Relaxed structures: W3Ti2Si2C7

A uniaxial stress strained W3Ti2Si2C7 along [0001]. Positive strain is tensile. Indices refer to the conventional cell of the ordered crystal (R3m). The atoms and the rest of the lattice relaxed, so that the only stress is the imposed one.

W3Ti2Si2C7 (R3m), relaxed in PBEsol (VASP):
{"group": "R3m", "cell": {"a": 3.18, "c": 57.889}, "sites": [["C", "3a", 0, 0, 0.1523], ["C", "3a", 0, 0, 0.2504], ["C", "3a", 0, 0, 0.3919], ["C", "3a", 0, 0, 0.5345], ["C", "3a", 0, 0, 0.6819], ["C", "3a", 0, 0, 0.7761], ["C", "3a", 0, 0, 0.9657], ["Si", "3a", 0, 0, 0.7143], ["Si", "3a", 0, 0, 0.8108], ["Ti", "3a", 0, 0, 0.0016], ["Ti", "3a", 0, 0, 0.1891], ["W", "3a", 0, 0, 0.285], ["W", "3a", 0, 0, 0.4277], ["W", "3a", 0, 0, 0.5687]]}

W3Ti2Si2C7 (R3m), -2% uniaxial strain along [0001], relaxed in r2SCAN (VASP):
{"group": "R3m", "cell": {"a": 3.22, "c": 56.841}, "sites": [["C", "3a", 0, 0, 0.0349], ["C", "3a", 0, 0, 0.224], ["C", "3a", 0, 0, 0.3184], ["C", "3a", 0, 0, 0.4655], ["C", "3a", 0, 0, 0.6082], ["C", "3a", 0, 0, 0.7501], ["C", "3a", 0, 0, 0.8476], ["Si", "3a", 0, 0, 0.1891], ["Si", "3a", 0, 0, 0.2858], ["Ti", "3a", 0, 0, 0.8103], ["Ti", "3a", 0, 0, 0.9985], ["W", "3a", 0, 0, 0.4308], ["W", "3a", 0, 0, 0.5719], ["W", "3a", 0, 0, 0.7148]]}

W3Ti2Si2C7 (R3m), -2% uniaxial strain along [0001], relaxed in PBEsol (VASP):
{"group": "R3m", "cell": {"a": 3.202, "c": 56.73}, "sites": [["C", "3a", 0, 0, 0.1525], ["C", "3a", 0, 0, 0.25], ["C", "3a", 0, 0, 0.3918], ["C", "3a", 0, 0, 0.5343], ["C", "3a", 0, 0, 0.6814], ["C", "3a", 0, 0, 0.7761], ["C", "3a", 0, 0, 0.9652], ["Si", "3a", 0, 0, 0.7142], ["Si", "3a", 0, 0, 0.8112], ["Ti", "3a", 0, 0, 0.0015], ["Ti", "3a", 0, 0, 0.1897], ["W", "3a", 0, 0, 0.2851], ["W", "3a", 0, 0, 0.428], ["W", "3a", 0, 0, 0.5689]]}

W3Ti2Si2C7 (R3m), -1% uniaxial strain along [0001], relaxed in r2SCAN (VASP):
{"group": "R3m", "cell": {"a": 3.209, "c": 57.421}, "sites": [["C", "3a", 0, 0, 0.1523], ["C", "3a", 0, 0, 0.2502], ["C", "3a", 0, 0, 0.3918], ["C", "3a", 0, 0, 0.5346], ["C", "3a", 0, 0, 0.6818], ["C", "3a", 0, 0, 0.776], ["C", "3a", 0, 0, 0.9654], ["Si", "3a", 0, 0, 0.7142], ["Si", "3a", 0, 0, 0.8107], ["Ti", "3a", 0, 0, 0.0016], ["Ti", "3a", 0, 0, 0.1894], ["W", "3a", 0, 0, 0.2851], ["W", "3a", 0, 0, 0.4279], ["W", "3a", 0, 0, 0.5691]]}

W3Ti2Si2C7 (R3m), -1% uniaxial strain along [0001], relaxed in PBEsol (VASP):
{"group": "R3m", "cell": {"a": 3.191, "c": 57.309}, "sites": [["C", "3a", 0, 0, 0.0345], ["C", "3a", 0, 0, 0.2239], ["C", "3a", 0, 0, 0.3183], ["C", "3a", 0, 0, 0.4656], ["C", "3a", 0, 0, 0.6081], ["C", "3a", 0, 0, 0.7498], ["C", "3a", 0, 0, 0.8476], ["Si", "3a", 0, 0, 0.189], ["Si", "3a", 0, 0, 0.2857], ["Ti", "3a", 0, 0, 0.8106], ["Ti", "3a", 0, 0, 0.9984], ["W", "3a", 0, 0, 0.4312], ["W", "3a", 0, 0, 0.5721], ["W", "3a", 0, 0, 0.715]]}

W3Ti2Si2C7 (R3m), +1% uniaxial strain along [0001], relaxed in r2SCAN (VASP):
{"group": "R3m", "cell": {"a": 3.188, "c": 58.581}, "sites": [["C", "3a", 0, 0, 0.0343], ["C", "3a", 0, 0, 0.2241], ["C", "3a", 0, 0, 0.3178], ["C", "3a", 0, 0, 0.4651], ["C", "3a", 0, 0, 0.6082], ["C", "3a", 0, 0, 0.7495], ["C", "3a", 0, 0, 0.848], ["Si", "3a", 0, 0, 0.1896], ["Si", "3a", 0, 0, 0.2857], ["Ti", "3a", 0, 0, 0.811], ["Ti", "3a", 0, 0, 0.9982], ["W", "3a", 0, 0, 0.4312], ["W", "3a", 0, 0, 0.5723], ["W", "3a", 0, 0, 0.715]]}

W3Ti2Si2C7 (R3m), +1% uniaxial strain along [0001], relaxed in PBEsol (VASP):
{"group": "R3m", "cell": {"a": 3.169, "c": 58.467}, "sites": [["C", "3a", 0, 0, 0.1522], ["C", "3a", 0, 0, 0.2505], ["C", "3a", 0, 0, 0.392], ["C", "3a", 0, 0, 0.5347], ["C", "3a", 0, 0, 0.6822], ["C", "3a", 0, 0, 0.776], ["C", "3a", 0, 0, 0.9659], ["Si", "3a", 0, 0, 0.7144], ["Si", "3a", 0, 0, 0.8106], ["Ti", "3a", 0, 0, 0.0017], ["Ti", "3a", 0, 0, 0.1889], ["W", "3a", 0, 0, 0.2849], ["W", "3a", 0, 0, 0.4276], ["W", "3a", 0, 0, 0.5685]]}

W3Ti2Si2C7 (R3m), +2% uniaxial strain along [0001], relaxed in r2SCAN (VASP):
{"group": "R3m", "cell": {"a": 3.178, "c": 59.161}, "sites": [["C", "3a", 0, 0, 0.1519], ["C", "3a", 0, 0, 0.2506], ["C", "3a", 0, 0, 0.3918], ["C", "3a", 0, 0, 0.535], ["C", "3a", 0, 0, 0.6824], ["C", "3a", 0, 0, 0.7758], ["C", "3a", 0, 0, 0.9659], ["Si", "3a", 0, 0, 0.7144], ["Si", "3a", 0, 0, 0.8103], ["Ti", "3a", 0, 0, 0.0019], ["Ti", "3a", 0, 0, 0.1889], ["W", "3a", 0, 0, 0.2849], ["W", "3a", 0, 0, 0.4275], ["W", "3a", 0, 0, 0.5687]]}

W3Ti2Si2C7 (R3m), +2% uniaxial strain along [0001], relaxed in PBEsol (VASP):
{"group": "R3m", "cell": {"a": 3.158, "c": 59.046}, "sites": [["C", "3a", 0, 0, 0.0339], ["C", "3a", 0, 0, 0.224], ["C", "3a", 0, 0, 0.3176], ["C", "3a", 0, 0, 0.4652], ["C", "3a", 0, 0, 0.608], ["C", "3a", 0, 0, 0.7493], ["C", "3a", 0, 0, 0.8479], ["Si", "3a", 0, 0, 0.1896], ["Si", "3a", 0, 0, 0.2856], ["Ti", "3a", 0, 0, 0.8113], ["Ti", "3a", 0, 0, 0.9982], ["W", "3a", 0, 0, 0.4316], ["W", "3a", 0, 0, 0.5725], ["W", "3a", 0, 0, 0.7152]]}

W3Ti2Si2C7 (R3m), +2% uniaxial strain along [0001], other dimensions held, relaxed in r2SCAN (VASP):
{"group": "R3m", "cell": {"a": 3.198, "c": 59.161}, "sites": [["C", "3a", 0, 0, 0.152], ["C", "3a", 0, 0, 0.2506], ["C", "3a", 0, 0, 0.3918], ["C", "3a", 0, 0, 0.5351], ["C", "3a", 0, 0, 0.6822], ["C", "3a", 0, 0, 0.7757], ["C", "3a", 0, 0, 0.9656], ["Si", "3a", 0, 0, 0.7143], ["Si", "3a", 0, 0, 0.8104], ["Ti", "3a", 0, 0, 0.0018], ["Ti", "3a", 0, 0, 0.1891], ["W", "3a", 0, 0, 0.2849], ["W", "3a", 0, 0, 0.4276], ["W", "3a", 0, 0, 0.5689]]}

W3Ti2Si2C7 (R3m), +2% uniaxial strain along [0001], other dimensions held, relaxed in PBEsol (VASP):
{"group": "R3m", "cell": {"a": 3.18, "c": 59.046}, "sites": [["C", "3a", 0, 0, 0.0342], ["C", "3a", 0, 0, 0.2241], ["C", "3a", 0, 0, 0.3178], ["C", "3a", 0, 0, 0.4651], ["C", "3a", 0, 0, 0.608], ["C", "3a", 0, 0, 0.7494], ["C", "3a", 0, 0, 0.8478], ["Si", "3a", 0, 0, 0.1895], ["Si", "3a", 0, 0, 0.2857], ["Ti", "3a", 0, 0, 0.811], ["Ti", "3a", 0, 0, 0.9983], ["W", "3a", 0, 0, 0.4314], ["W", "3a", 0, 0, 0.5725], ["W", "3a", 0, 0, 0.7152]]}
